Monoclinic BaSeS3 from first principles

The starting structure is that of BaTeO3 (P2_1/m), with Te replaced by Se and O replaced by S.

PBEsol: plane-wave DFT (GPAW), gave the structure
HSE06@PBE: hybrid DFT (GPAW), at the PBEsol geometry
PET-OMat-S: machine-learned potential, relaxed for itself
GLLB-SC: DFT with a model potential (GPAW), at the PBEsol geometry

Computing times, on virtual CPUs of a shared server
Method | k-points | One run
PBEsol (GPAW) | 5×4×4 | 2.2 min on 2 CPUs
GLLB-SC (GPAW) | 5×4×4 | 2.3 min on 4 CPUs
HSE06@PBE (GPAW) | 3×2×2 | 75 s on 2 CPUs
PET-OMat-S | n/a | under 1 s on 1 CPU
One run is the wall time to compute the 10-atom cell from scratch, at fixed geometry with those k-points, plus any analysis of its bands, orbitals and charges, which differs between methods.

The HSE06@PBE k-mesh misses a band edge, which was reached by a step of 0.48 eV along the PBEsol bands. The formation energy's elemental references include the S8 molecule.

The crystal is monoclinic (P21/m). Its primitive cell in extended XYZ format, in Å:
10
Lattice="5.742 0 0.0911 0 6.6141 0 -2.4019 0 6.7763" pbc="T T T"
S 0.328 3.421 2.143
S 3.012 0.114 4.724
S 3.012 3.193 4.724
S 0.328 6.5 2.143
S 3.363 1.654 1.175
S -0.023 4.961 5.692
Se 3.522 4.961 5.951
Se -0.182 1.654 0.917
Ba 3.229 4.961 2.029
Ba 0.111 1.654 4.839

Se has 3 S at 2.20 to 2.21 Å.

Property | Method and value
Band gap (eV) | PBEsol gives 0.80, HSE06@PBE gives 1.82, GLLB-SC gives 2.10
Formation energy (eV/atom) | PBEsol gives −0.841, PET-OMat-S gives −0.808
Volume per atom (Å³) | PBEsol gives 25.88, PET-OMat-S gives 28.95
Harmonic-mean electron mass (m_e) | PBEsol gives 0.411
Harmonic-mean hole mass (m_e) | PBEsol gives 0.61
Highest TO phonon at Γ (cm⁻¹) | PBEsol gives 381, PET-OMat-S gives 381

In PBEsol the gap is direct; the valence edge is mainly S p; the conduction edge is mainly S p and Se p.

At 0 K, PBEsol finds it unstable against strain.